Relaxed structures: VB

Films of VB with (001) faces were cut to different thicknesses. Each has the bulk's composition, and bare surfaces. The in-plane lattice was held at the bulk's, and all atoms relaxed.

The (001) surface of VB (Cmcm), 10.4 Å film, relaxed in PBE (Quantum ESPRESSO):
14
Lattice="4.2956 0.0001 0 -1.079 2.8469 0 0 0 21.8994" pbc="T T F"
V 1.052 0.399 6.563
B 3.337 1.265 6.554
V 2.109 2.427 7.938
B -0.053 1.608 7.998
V 1.099 0.416 9.468
B 3.285 1.245 9.467
B -0.076 1.599 10.95
V 2.116 2.43 10.95
V 1.099 0.416 12.431
B 3.285 1.245 12.432
B -0.053 1.608 13.901
V 2.109 2.427 13.961
V 1.052 0.399 15.336
B 3.337 1.265 15.345
